Relaxed structures: Hf4FeCuP2

A uniaxial stress strained Hf4FeCuP2 along [001]. Positive strain is tensile. Indices refer to the conventional cell of the ordered crystal (Pm). The atoms and the rest of the lattice relaxed, so that the only stress is the imposed one.

Hf4FeCuP2 (Pm), relaxed in PBEsol (Quantum ESPRESSO):
{"group": "Pm", "cell": {"a": 5.147, "b": 3.563, "c": 7.374, "beta": 109.47}, "sites": [["Cu", "1b", 0.3575, 0.5, 0.2221], ["Fe", "1a", 0.0787, 0, 0.6368], ["Hf", "1a", 0.5004, 0, 0.5162], ["Hf", "1a", 0.9998, 0, 0.0005], ["Hf", "1b", 0.4267, 0.5, 0.8515], ["Hf", "1b", 0.941, 0.5, 0.3728], ["P", "1a", 0.5795, 0, 0.1415], ["P", "1b", 0.8581, 0.5, 0.7233]]}

Hf4FeCuP2 (Pm), +1% uniaxial strain along [001], relaxed in r2SCAN (VASP):
{"group": "Pm", "cell": {"a": 5.164, "b": 3.554, "c": 7.514, "beta": 109.2}, "sites": [["Cu", "1b", 0.3553, 0.5, 0.2218], ["Fe", "1a", 0.0831, 0, 0.6363], ["Hf", "1a", 0.0013, 0, 0.9997], ["Hf", "1a", 0.4993, 0, 0.5165], ["Hf", "1b", 0.4255, 0.5, 0.8519], ["Hf", "1b", 0.9389, 0.5, 0.3746], ["P", "1a", 0.5806, 0, 0.1399], ["P", "1b", 0.8578, 0.5, 0.7238]]}

Hf4FeCuP2 (Pm), +1% uniaxial strain along [001], relaxed in PBEsol (Quantum ESPRESSO):
{"group": "Pm", "cell": {"a": 5.143, "b": 3.546, "c": 7.448, "beta": 109.55}, "sites": [["Cu", "1b", 0.3568, 0.5, 0.2223], ["Fe", "1a", 0.0787, 0, 0.6364], ["Hf", "1a", 0.5005, 0, 0.5164], ["Hf", "1a", 0.9995, 0, 0.0001], ["Hf", "1b", 0.4273, 0.5, 0.852], ["Hf", "1b", 0.9407, 0.5, 0.3731], ["P", "1a", 0.5795, 0, 0.1408], ["P", "1b", 0.8587, 0.5, 0.7236]]}

Hf4FeCuP2 (Pm), +2% uniaxial strain along [001], relaxed in r2SCAN (VASP):
{"group": "Pm", "cell": {"a": 5.162, "b": 3.538, "c": 7.588, "beta": 109.29}, "sites": [["Cu", "1b", 0.3547, 0.5, 0.2222], ["Fe", "1a", 0.0829, 0, 0.6359], ["Hf", "1a", 0.001, 0, 0.9992], ["Hf", "1a", 0.4994, 0, 0.5171], ["Hf", "1b", 0.4261, 0.5, 0.8523], ["Hf", "1b", 0.9384, 0.5, 0.3746], ["P", "1a", 0.5807, 0, 0.1392], ["P", "1b", 0.8585, 0.5, 0.724]]}

Hf4FeCuP2 (Pm), +2% uniaxial strain along [001], relaxed in PBEsol (Quantum ESPRESSO):
{"group": "Pm", "cell": {"a": 5.141, "b": 3.529, "c": 7.521, "beta": 109.62}, "sites": [["Cu", "1b", 0.3564, 0.5, 0.2227], ["Fe", "1a", 0.0786, 0, 0.636], ["Hf", "1a", 0.5006, 0, 0.5168], ["Hf", "1a", 0.9993, 0, 0.9997], ["Hf", "1b", 0.4277, 0.5, 0.8525], ["Hf", "1b", 0.9403, 0.5, 0.3731], ["P", "1a", 0.5797, 0, 0.1401], ["P", "1b", 0.8592, 0.5, 0.7238]]}

Hf4FeCuP2 (Pm), +3% uniaxial strain along [001], relaxed in r2SCAN (VASP):
{"group": "Pm", "cell": {"a": 5.16, "b": 3.522, "c": 7.663, "beta": 109.39}, "sites": [["Cu", "1b", 0.3544, 0.5, 0.2227], ["Fe", "1a", 0.0824, 0, 0.6354], ["Hf", "1a", 0.0008, 0, 0.9988], ["Hf", "1a", 0.4995, 0, 0.5179], ["Hf", "1b", 0.4266, 0.5, 0.8527], ["Hf", "1b", 0.9378, 0.5, 0.3744], ["P", "1a", 0.5809, 0, 0.1383], ["P", "1b", 0.8591, 0.5, 0.7243]]}

Hf4FeCuP2 (Pm), +3% uniaxial strain along [001], relaxed in PBEsol (Quantum ESPRESSO):
{"group": "Pm", "cell": {"a": 5.138, "b": 3.512, "c": 7.595, "beta": 109.71}, "sites": [["Cu", "1b", 0.3559, 0.5, 0.2231], ["Fe", "1a", 0.0783, 0, 0.6355], ["Hf", "1a", 0.5008, 0, 0.5173], ["Hf", "1a", 0.9991, 0, 0.9993], ["Hf", "1b", 0.4282, 0.5, 0.8529], ["Hf", "1b", 0.9399, 0.5, 0.373], ["P", "1a", 0.5798, 0, 0.1393], ["P", "1b", 0.8598, 0.5, 0.7242]]}

Hf4FeCuP2 (Pm), +3% uniaxial strain along [001], other dimensions held, relaxed in r2SCAN (VASP):
{"group": "Pm", "cell": {"a": 5.186, "b": 3.57, "c": 7.662, "beta": 109.65}, "sites": [["Cu", "1b", 0.3552, 0.5, 0.2221], ["Fe", "1a", 0.0826, 0, 0.6359], ["Hf", "1a", 0.0014, 0, 0.9986], ["Hf", "1a", 0.4994, 0, 0.5177], ["Hf", "1b", 0.425, 0.5, 0.8515], ["Hf", "1b", 0.9391, 0.5, 0.3763], ["P", "1a", 0.5806, 0, 0.1384], ["P", "1b", 0.8584, 0.5, 0.7241]]}

Hf4FeCuP2 (Pm), +3% uniaxial strain along [001], other dimensions held, relaxed in PBEsol (Quantum ESPRESSO):
{"group": "Pm", "cell": {"a": 5.164, "b": 3.563, "c": 7.583, "beta": 109.77}, "sites": [["Cu", "1b", 0.1343, 0.5, 0.7774], ["Fe", "1a", 0.4416, 0, 0.364], ["Hf", "1a", 0.0005, 0, 0.001], ["Hf", "1a", 0.9838, 0, 0.4829], ["Hf", "1b", 0.5664, 0.5, 0.6252], ["Hf", "1b", 0.575, 0.5, 0.1482], ["P", "1a", 0.4399, 0, 0.8605], ["P", "1b", 0.1355, 0.5, 0.2761]]}
